YIr3AlSi (P-6m2)

This crystal was derived from YRu3AlSi (P-6m2; itself made from YRu3Si2 by substitution) by replacing Ru by Ir.

The geometry is from PBEsol (VASP, 500 eV cutoff) under symmetry constraints. Values from the machine-learned potential SevenNet-l3i5, r2SCAN (our DFT code) and LDA (our DFT code) follow a separate relaxation.

Computing times, on virtual CPUs of a shared Intel Xeon (Granite Rapids) server
Method | k-points | One run
PBEsol (VASP) | 8×8×10 | not given
LDA (our DFT code) | 8×8×10 | 16 s on 1 CPU
r2SCAN (our DFT code) | 8×8×10 | 38 s on 1 CPU
SevenNet-l3i5 | n/a | under 1 s on 1 CPU
One run is the wall time to compute the 6-atom cell from scratch, at fixed geometry with those k-points, plus any analysis of its bands, orbitals and charges, which differs between methods.

A machine-learned potential finds that this structure, once disturbed, distorts and gains at least 18 meV per atom. The density of states is a broadened average over interpolated bands, and can be 20% or more from the value at the Fermi level itself.

data_YIr3AlSi
_symmetry_space_group_name_H-M 'P-6m2'
_symmetry_Int_Tables_number 187
_cell_length_a 5.499
_cell_length_b 5.499
_cell_length_c 3.735
_cell_angle_alpha 90
_cell_angle_beta 90
_cell_angle_gamma 120
loop_
_atom_site_label
_atom_site_fract_x
_atom_site_fract_y
_atom_site_fract_z
Al1 0.3333 0.6667 0
Si1 0.6667 0.3333 0
Y1 0 0 0
Ir1 0.5018 0.0035 0.5

Property | Method and value
Formation energy (eV/atom) | PBEsol gives −0.885, SevenNet-l3i5 gives −0.921, r2SCAN gives −0.970, LDA gives −0.893
Volume per atom (Å³) | PBEsol gives 16.31, SevenNet-l3i5 gives 16.86, r2SCAN gives 16.45, LDA gives 15.96
Bulk modulus (GPa) | SevenNet-l3i5 gives 189
Density of states at E_F (states/eV per atom) | PBEsol gives 0.38, r2SCAN gives 0.35, LDA gives 0.36

It has no band gap in PBEsol, and the states at the Fermi level are mainly Ir d.

At 0 K, SevenNet-l3i5 finds it unstable, with imaginary vibration in a supercell of 48 atoms (down to 49i cm⁻¹).